Tetragonal Y3In2AlN6 from first principles

This crystal was derived from Sc3In2AlN6 (P4mm; itself made from ScN by substitution) by replacing Sc by Y.

How was it computed?
The geometry is from PBE (VASP, 520 eV cutoff) under symmetry constraints. Single-point runs followed with the hybrid HSE06 (VASP) and SCAN (VASP). Values from the machine-learned potential PET-OMat-S follow a separate relaxation.

Computing times, on virtual CPUs of a shared server
Method | k-points | One run
PBE (VASP) | 9×9×2 | 3.8 min on 1 CPU
SCAN (VASP) | 9×9×2 | 11 min on 1 CPU
HSE06 (VASP) | 5×5×1 | 12 min on 2 CPUs
PET-OMat-S | n/a | under 1 s on 1 CPU
One run is the wall time to compute the 12-atom cell from scratch, at fixed geometry with those k-points, plus any analysis of its bands, orbitals and charges, which differs between methods.

A machine-learned potential finds that this structure, once disturbed, distorts and gains at least 48 meV per atom.

What does the calculation predict?
Property | Method and value
Band gap (eV) | PBE gives 0.48, HSE06 gives 1.34, SCAN gives 0.73
Formation energy (eV/atom) | PBE gives −0.848, PET-OMat-S gives −0.901
Volume per atom (Å³) | PBE gives 13.40, PET-OMat-S gives 13.39
Harmonic-mean electron mass (m_e) | PBE gives 0.129, SCAN gives 0.154

In PBE the gap is nearly direct; the valence edge is mainly N p; the conduction edge is mainly In s and N s.

What is known of its stability?
At 0 K, PET-OMat-S finds it unstable, with imaginary vibration at the zone centre (down to 299i cm⁻¹).

Where are the atoms?
The crystal is tetragonal (P4mm). Its primitive cell in POSCAR format:
Y3In2AlN6
1.0
3.4037 0 0
0 -3.4037 0
0 0 -13.8824
N Al Y In
6 1 3 2
Direct
0 0 0.8299
0.5 0.5 0.6596
0 0 0.4806
0.5 0.5 0.3394
0 0 0.187
0.5 0.5 0.0047
0 0 0.3363
0 0 0.0009
0 0 0.6562
0.5 0.5 0.1828
0.5 0.5 0.8313
0.5 0.5 0.4912

Y has 6 N at 2.17 to 2.58 Å; Al has 6 N at 2.00 to 2.41 Å; In has 6 N at 2.11 to 2.41 Å.